Relaxed structures: Cs2RbAlCl6

In Cs2RbAlCl6, one Rb atom in 4 was replaced by K, Sr or Ba. All runs used one cell of 40 atoms, in which the atoms and the lattice relaxed.

Cs2RbAlCl6 (Fm-3m), relaxed in r2SCAN (our DFT code):
{"group": "Fm-3m", "cell": {"a": 10.844}, "sites": [["Al", "4b", 0, 0, 0.5], ["Cl", "24e", 0, 0, 0.2848], ["Cs", "8c", 0.25, 0.25, 0.25], ["Rb", "4a", 0, 0, 0]]}

Cs2RbAlCl6 (Fm-3m), relaxed in PBEsol (our DFT code):
{"group": "Fm-3m", "cell": {"a": 10.746}, "sites": [["Al", "4b", 0, 0, 0.5], ["Cl", "24e", 0, 0, 0.2837], ["Cs", "8c", 0.25, 0.25, 0.25], ["Rb", "4a", 0, 0, 0]]}

Cs2RbAlCl6 (Fm-3m), relaxed in vdW-DF3-opt1 (Quantum ESPRESSO):
{"group": "Fm-3m", "cell": {"a": 10.676}, "sites": [["Al", "4b", 0, 0, 0.5], ["Cl", "24e", 0, 0, 0.2818], ["Cs", "8c", 0.25, 0.25, 0.25], ["Rb", "4a", 0, 0, 0]]}

Cs2RbAlCl6 (Fm-3m), relaxed in r2SCAN+D3(BJ) (our DFT code):
{"group": "Fm-3m", "cell": {"a": 10.766}, "sites": [["Al", "4b", 0, 0, 0.5], ["Cl", "24e", 0, 0, 0.2838], ["Cs", "8c", 0.25, 0.25, 0.25], ["Rb", "4a", 0, 0, 0]]}

Cs2RbAlCl6 (Fm-3m), relaxed in revPBE0 (our DFT code):
{"group": "Fm-3m", "cell": {"a": 11.111}, "sites": [["Al", "4b", 0, 0, 0.5], ["Cl", "24e", 0, 0, 0.2884], ["Cs", "8c", 0.25, 0.25, 0.25], ["Rb", "4a", 0, 0, 0]]}

K substituting for Rb in Cs2RbAlCl6 (Fm-3m), 1 in 4, relaxed in r2SCAN (our DFT code):
{"group": "Pm-3m", "cell": {"a": 10.797}, "sites": [["Al", "1b", 0.5, 0.5, 0.5], ["Al", "3d", 0, 0, 0.5], ["Cl", "6e", 0, 0, 0.281], ["Cl", "6f", 0.2841, 0.5, 0.5], ["Cl", "12h", 0, 0.2151, 0.5], ["Cs", "8g", 0.2489, 0.2489, 0.2489], ["K", "1a", 0, 0, 0], ["Rb", "3c", 0, 0.5, 0.5]]}

K substituting for Rb in Cs2RbAlCl6 (Fm-3m), 1 in 4, relaxed in PBEsol (our DFT code):
{"group": "Pm-3m", "cell": {"a": 10.699}, "sites": [["Al", "1b", 0.5, 0.5, 0.5], ["Al", "3d", 0, 0, 0.5], ["Cl", "6e", 0, 0, 0.2802], ["Cl", "6f", 0.283, 0.5, 0.5], ["Cl", "12h", 0, 0.2163, 0.5], ["Cs", "8g", 0.2488, 0.2488, 0.2488], ["K", "1a", 0, 0, 0], ["Rb", "3c", 0, 0.5, 0.5]]}

K substituting for Rb in Cs2RbAlCl6 (Fm-3m), 1 in 4, relaxed in vdW-DF3-opt1 (Quantum ESPRESSO):
{"group": "Pm-3m", "cell": {"a": 10.631}, "sites": [["Al", "1b", 0.5, 0.5, 0.5], ["Al", "3d", 0, 0, 0.5], ["Cl", "6e", 0, 0, 0.2779], ["Cl", "6f", 0.2812, 0.5, 0.5], ["Cl", "12h", 0, 0.2181, 0.5], ["Cs", "8g", 0.2489, 0.2489, 0.2489], ["K", "1a", 0, 0, 0], ["Rb", "3c", 0, 0.5, 0.5]]}

K substituting for Rb in Cs2RbAlCl6 (Fm-3m), 1 in 4, relaxed in r2SCAN+D3(BJ) (our DFT code):
{"group": "Pm-3m", "cell": {"a": 10.718}, "sites": [["Al", "1b", 0.5, 0.5, 0.5], ["Al", "3d", 0, 0, 0.5], ["Cl", "6e", 0, 0, 0.2799], ["Cl", "6f", 0.2832, 0.5, 0.5], ["Cl", "12h", 0, 0.2161, 0.5], ["Cs", "8g", 0.2489, 0.2489, 0.2489], ["K", "1a", 0, 0, 0], ["Rb", "3c", 0, 0.5, 0.5]]}

K substituting for Rb in Cs2RbAlCl6 (Fm-3m), 1 in 4, relaxed in revPBE0 (our DFT code):
{"group": "Pm-3m", "cell": {"a": 11.062}, "sites": [["Al", "1b", 0.5, 0.5, 0.5], ["Al", "3d", 0, 0, 0.5], ["Cl", "6e", 0, 0, 0.2852], ["Cl", "6f", 0.2877, 0.5, 0.5], ["Cl", "12h", 0, 0.2116, 0.5], ["Cs", "8g", 0.2488, 0.2488, 0.2488], ["K", "1a", 0, 0, 0], ["Rb", "3c", 0, 0.5, 0.5]]}

K substituting for Rb in Cs2RbAlCl6 (Fm-3m), 1 in 4, relaxed in HSE06 (our DFT code):
{"group": "Pm-3m", "cell": {"a": 10.873}, "sites": [["Al", "1b", 0.5, 0.5, 0.5], ["Al", "3d", 0, 0, 0.5], ["Cl", "6e", 0, 0, 0.2828], ["Cl", "6f", 0.2856, 0.5, 0.5], ["Cl", "12h", 0, 0.2137, 0.5], ["Cs", "8g", 0.2489, 0.2489, 0.2489], ["K", "1a", 0, 0, 0], ["Rb", "3c", 0, 0.5, 0.5]]}

Sr substituting for Rb in Cs2RbAlCl6 (Fm-3m), 1 in 4, relaxed in r2SCAN (our DFT code):
{"group": "Pm-3m", "cell": {"a": 10.83}, "sites": [["Al", "1b", 0.5, 0.5, 0.5], ["Al", "3d", 0, 0, 0.5], ["Cl", "6e", 0, 0, 0.2689], ["Cl", "6f", 0.2846, 0.5, 0.5], ["Cl", "12h", 0, 0.2155, 0.5], ["Cs", "8g", 0.2516, 0.2516, 0.2516], ["Rb", "3c", 0, 0.5, 0.5], ["Sr", "1a", 0, 0, 0]]}

Sr substituting for Rb in Cs2RbAlCl6 (Fm-3m), 1 in 4, relaxed in PBEsol (our DFT code):
{"group": "Pm-3m", "cell": {"a": 10.729}, "sites": [["Al", "1b", 0.5, 0.5, 0.5], ["Al", "3d", 0, 0, 0.5], ["Cl", "6e", 0, 0, 0.2686], ["Cl", "6f", 0.2834, 0.5, 0.5], ["Cl", "12h", 0, 0.2168, 0.5], ["Cs", "8g", 0.2518, 0.2518, 0.2518], ["Rb", "3c", 0, 0.5, 0.5], ["Sr", "1a", 0, 0, 0]]}

Sr substituting for Rb in Cs2RbAlCl6 (Fm-3m), 1 in 4, relaxed in vdW-DF3-opt1 (Quantum ESPRESSO):
{"group": "Pm-3m", "cell": {"a": 10.671}, "sites": [["Al", "1b", 0.5, 0.5, 0.5], ["Al", "3d", 0, 0, 0.5], ["Cl", "6e", 0, 0, 0.2677], ["Cl", "6f", 0.2817, 0.5, 0.5], ["Cl", "12h", 0, 0.2187, 0.5], ["Cs", "8g", 0.252, 0.252, 0.252], ["Rb", "3c", 0, 0.5, 0.5], ["Sr", "1a", 0, 0, 0]]}

Sr substituting for Rb in Cs2RbAlCl6 (Fm-3m), 1 in 4, relaxed in r2SCAN+D3(BJ) (our DFT code):
{"group": "Pm-3m", "cell": {"a": 10.755}, "sites": [["Al", "1b", 0.5, 0.5, 0.5], ["Al", "3d", 0, 0, 0.5], ["Cl", "6e", 0, 0, 0.2688], ["Cl", "6f", 0.2837, 0.5, 0.5], ["Cl", "12h", 0, 0.2166, 0.5], ["Cs", "8g", 0.2518, 0.2518, 0.2518], ["Rb", "3c", 0, 0.5, 0.5], ["Sr", "1a", 0, 0, 0]]}

Sr substituting for Rb in Cs2RbAlCl6 (Fm-3m), 1 in 4, relaxed in HSE06 (our DFT code):
{"group": "Pm-3m", "cell": {"a": 10.904}, "sites": [["Al", "1b", 0.5, 0.5, 0.5], ["Al", "3d", 0, 0, 0.5], ["Cl", "6e", 0, 0, 0.2695], ["Cl", "6f", 0.2858, 0.5, 0.5], ["Cl", "12h", 0, 0.2133, 0.5], ["Cs", "8g", 0.252, 0.252, 0.252], ["Rb", "3c", 0, 0.5, 0.5], ["Sr", "1a", 0, 0, 0]]}

Ba substituting for Rb in Cs2RbAlCl6 (Fm-3m), 1 in 4, relaxed in r2SCAN (our DFT code):
{"group": "Pm-3m", "cell": {"a": 10.894}, "sites": [["Al", "1b", 0.5, 0.5, 0.5], ["Al", "3d", 0, 0, 0.5], ["Ba", "1a", 0, 0, 0], ["Cl", "6e", 0, 0, 0.2762], ["Cl", "6f", 0.2854, 0.5, 0.5], ["Cl", "12h", 0, 0.2157, 0.5], ["Cs", "8g", 0.254, 0.254, 0.254], ["Rb", "3c", 0, 0.5, 0.5]]}

Ba substituting for Rb in Cs2RbAlCl6 (Fm-3m), 1 in 4, relaxed in PBEsol (our DFT code):
{"group": "Pm-3m", "cell": {"a": 10.788}, "sites": [["Al", "1b", 0.5, 0.5, 0.5], ["Al", "3d", 0, 0, 0.5], ["Ba", "1a", 0, 0, 0], ["Cl", "6e", 0, 0, 0.275], ["Cl", "6f", 0.2842, 0.5, 0.5], ["Cl", "12h", 0, 0.217, 0.5], ["Cs", "8g", 0.2544, 0.2544, 0.2544], ["Rb", "3c", 0, 0.5, 0.5]]}

Ba substituting for Rb in Cs2RbAlCl6 (Fm-3m), 1 in 4, relaxed in vdW-DF3-opt1 (Quantum ESPRESSO):
{"group": "Pm-3m", "cell": {"a": 10.726}, "sites": [["Al", "1b", 0.5, 0.5, 0.5], ["Al", "3d", 0, 0, 0.5], ["Ba", "1a", 0, 0, 0], ["Cl", "6e", 0, 0, 0.2743], ["Cl", "6f", 0.2824, 0.5, 0.5], ["Cl", "12h", 0, 0.2191, 0.5], ["Cs", "8g", 0.2541, 0.2541, 0.2541], ["Rb", "3c", 0, 0.5, 0.5]]}

Ba substituting for Rb in Cs2RbAlCl6 (Fm-3m), 1 in 4, relaxed in r2SCAN+D3(BJ) (our DFT code):
{"group": "Pm-3m", "cell": {"a": 10.815}, "sites": [["Al", "1b", 0.5, 0.5, 0.5], ["Al", "3d", 0, 0, 0.5], ["Ba", "1a", 0, 0, 0], ["Cl", "6e", 0, 0, 0.2758], ["Cl", "6f", 0.2844, 0.5, 0.5], ["Cl", "12h", 0, 0.2169, 0.5], ["Cs", "8g", 0.254, 0.254, 0.254], ["Rb", "3c", 0, 0.5, 0.5]]}

Ba substituting for Rb in Cs2RbAlCl6 (Fm-3m), 1 in 4, relaxed in HSE06 (our DFT code):
{"group": "Pm-3m", "cell": {"a": 10.98}, "sites": [["Al", "1b", 0.5, 0.5, 0.5], ["Al", "3d", 0, 0, 0.5], ["Ba", "1a", 0, 0, 0], ["Cl", "6e", 0, 0, 0.2767], ["Cl", "6f", 0.2866, 0.5, 0.5], ["Cl", "12h", 0, 0.2127, 0.5], ["Cs", "8g", 0.2549, 0.2549, 0.2549], ["Rb", "3c", 0, 0.5, 0.5]]}
